Computed properties of Y2HfZrO7 (Cm)

Y2HfZrO7 was modelled from Y2HfTiO7 (Cm; itself made from La2Ti2O7 by substitution) by replacing Ti by Zr.

PBE: plane-wave DFT, gave the structure
MACE-MPA-0: machine-learned potential, relaxed for itself
r2SCAN: meta-GGA DFT, relaxed for itself

Computing times, on virtual CPUs of a shared Intel Xeon (Granite Rapids) server
Method | k-points | One run
PBE | 8×5×8 | 3.1 min on 8 CPUs
r2SCAN | 8×5×8 | 2 min on 8 CPUs
MACE-MPA-0 | n/a | under 1 s on 1 CPU
One run is the wall time to compute the 22-atom cell from scratch, at fixed geometry with those k-points, plus any analysis of its bands, orbitals and charges, which differs between methods.

A machine-learned potential finds that this structure, once disturbed, distorts and gains at least 60 meV per atom.

The crystal is monoclinic (Cm). Its primitive cell in extended XYZ format, in Å:
22
Lattice="0 3.8369 0 0.2192 0 5.9115 13.3881 -1.9185 0.4965" pbc="T T T"
O 6.061 0 2.513
O 7.654 1.918 6.075
O 3.346 0 3.201
O 9.783 1.918 1.185
O 3.788 1.918 1.208
O 10.004 0 5.196
O 1.207 1.918 4.718
O 12.374 0 2.038
O 0.539 0 2.608
O 12.788 1.918 5.778
O 11.154 1.918 3.704
O 2.212 0 0.337
O 8.078 1.918 3.335
O 5.572 0 5.432
Zr 9.408 1.918 4.904
Zr 11.69 1.918 1.693
Y 6.086 1.918 4.392
Y 8.019 0 1.605
Y 1.458 1.918 1.167
Y 12.34 0 4.417
Hf 4.38 0 1.349
Hf 1.762 0 4.276

Band gap (eV): PBE gives 3.82, r2SCAN gives 4.33
Formation energy (eV/atom): PBE gives −3.378, MACE-MPA-0 gives −3.538, r2SCAN gives −3.692
Volume per atom (Å³): PBE gives 13.78, MACE-MPA-0 gives 13.94, r2SCAN gives 13.47
Harmonic-mean electron mass (m_e): PBE gives 0.739, r2SCAN gives 0.812

In PBE the gap is direct; the valence edge is mainly O p; the conduction edge is mainly Y d and Y s.

At 0 K, MACE-MPA-0 finds it unstable, with imaginary vibration at the zone centre (down to 33i cm⁻¹).